Relaxed structures: TlGaSeTe

Sheets with different numbers of (0001) layers were taken from layered TlGaSeTe, stacked as in the bulk. Each sheet stands free in vacuum, and its atoms and in-plane lattice relaxed.

A sheet of TlGaSeTe (R3m), 1 layer, relaxed in PBE+D3(BJ) (VASP):
4
Lattice="4.0673 0 0 -2.0337 3.5224 0 0 0 18.2764" pbc="T T F"
Se 0 0 6.484
Ga 0 2.348 7.52
Tl 0 2.348 10.16
Te 0 0 11.806

A sheet of TlGaSeTe (R3m), 2 layers, relaxed in PBE+D3(BJ) (VASP):
8
Lattice="4.0779 0 0 -2.039 3.5316 0 0 0 26.4582" pbc="T T F"
Se 0 0 6.461
Ga 0 2.354 7.491
Tl 0 2.354 10.132
Te 0 0 11.76
Se 0 2.354 14.696
Ga 2.039 1.177 15.735
Tl 2.039 1.177 18.375
Te 0 2.354 20.016

A sheet of TlGaSeTe (R3m), 4 layers, relaxed in PBE+D3(BJ) (VASP):
16
Lattice="4.0849 0 0 -2.0425 3.5376 0 0 0 42.8218" pbc="T T F"
Se 0 0 6.467
Ga 0 2.358 7.492
Tl 0 2.358 10.135
Te 0 0 11.758
Se 0 2.358 14.678
Ga 2.042 1.179 15.703
Tl 2.042 1.179 18.343
Te 0 2.358 19.968
Se 2.042 1.179 22.862
Ga 0 0 23.888
Tl 0 0 26.528
Te 2.042 1.179 28.154
Se 0 0 31.061
Ga 0 2.358 32.093
Tl 0 2.358 34.735
Te 0 0 36.378
